Relaxed structures: HgZnS2

In HgZnS2, every Zn atom was replaced by Mg or Cd. Each began in the structure of HgZnS2, and the atoms and the lattice relaxed within its symmetry.

HgZnS2 (P3m1), relaxed in PBE+D4 (VASP):
{"group": "P3m1", "cell": {"a": 3.96, "c": 6.632}, "sites": [["Hg", "1c", "2/3", "1/3", 0.5126], ["S", "1b", "1/3", "2/3", 0.3473], ["S", "1c", "2/3", "1/3", 0.8925], ["Zn", "1b", "1/3", "2/3", 0.9976]]}

HgZnS2 (P3m1), relaxed in PBE (CP2K):
{"group": "P3m1", "cell": {"a": 4.03, "c": 6.7}, "sites": [["Hg", "1c", "2/3", "1/3", 0.51], ["S", "1b", "1/3", "2/3", 0.3492], ["S", "1c", "2/3", "1/3", 0.8927], ["Zn", "1b", "1/3", "2/3", 0.9981]]}

HgMgS2 (P3m1), relaxed in PBEsol (Quantum ESPRESSO):
{"group": "P3m1", "cell": {"a": 4.098, "c": 6.596}, "sites": [["Hg", "1c", "2/3", "1/3", 0.5031], ["Mg", "1b", "1/3", "2/3", 0.9928], ["S", "1b", "1/3", "2/3", 0.3655], ["S", "1c", "2/3", "1/3", 0.8886]]}

HgMgS2 (P3m1), relaxed in PBE+D4 (VASP):
{"group": "P3m1", "cell": {"a": 4.097, "c": 6.637}, "sites": [["Hg", "1c", "2/3", "1/3", 0.5053], ["Mg", "1b", "1/3", "2/3", 0.9927], ["S", "1b", "1/3", "2/3", 0.3613], ["S", "1c", "2/3", "1/3", 0.8906]]}

HgCdS2 (P3m1), relaxed in PBEsol (Quantum ESPRESSO):
{"group": "P3m1", "cell": {"a": 4.149, "c": 6.746}, "sites": [["Cd", "1b", "1/3", "2/3", 0.9976], ["Hg", "1c", "2/3", "1/3", 0.5002], ["S", "1b", "1/3", "2/3", 0.3739], ["S", "1c", "2/3", "1/3", 0.8783]]}

HgCdS2 (P3m1), relaxed in PBE+D4 (VASP):
{"group": "P3m1", "cell": {"a": 4.171, "c": 6.795}, "sites": [["Cd", "1b", "1/3", "2/3", 0.9977], ["Hg", "1c", "2/3", "1/3", 0.5008], ["S", "1b", "1/3", "2/3", 0.3728], ["S", "1c", "2/3", "1/3", 0.8786]]}

HgCdS2 (P3m1), held on the lattice of HgZnS2, relaxed in PBEsol (Quantum ESPRESSO):
{"group": "P3m1", "cell": {"a": 3.943, "c": 6.574}, "sites": [["Cd", "1b", "1/3", "2/3", 0.0009], ["Hg", "1c", "2/3", "1/3", 0.5052], ["S", "1b", "1/3", "2/3", 0.3691], ["S", "1c", "2/3", "1/3", 0.8748]]}

HgCdS2 (P3m1), held on the lattice of HgZnS2, relaxed in PBE+D4 (VASP):
{"group": "P3m1", "cell": {"a": 3.961, "c": 6.632}, "sites": [["Cd", "1b", "1/3", "2/3", 0.0013], ["Hg", "1c", "2/3", "1/3", 0.5062], ["S", "1b", "1/3", "2/3", 0.3679], ["S", "1c", "2/3", "1/3", 0.8746]]}

HgCdS2 (P3m1), held on the lattice of HgZnS2, relaxed in PBE (CP2K):
{"group": "P3m1", "cell": {"a": 4.03, "c": 6.7}, "sites": [["Cd", "1b", "1/3", "2/3", 0.0001], ["Hg", "1c", "2/3", "1/3", 0.5046], ["S", "1b", "1/3", "2/3", 0.3692], ["S", "1c", "2/3", "1/3", 0.876]]}
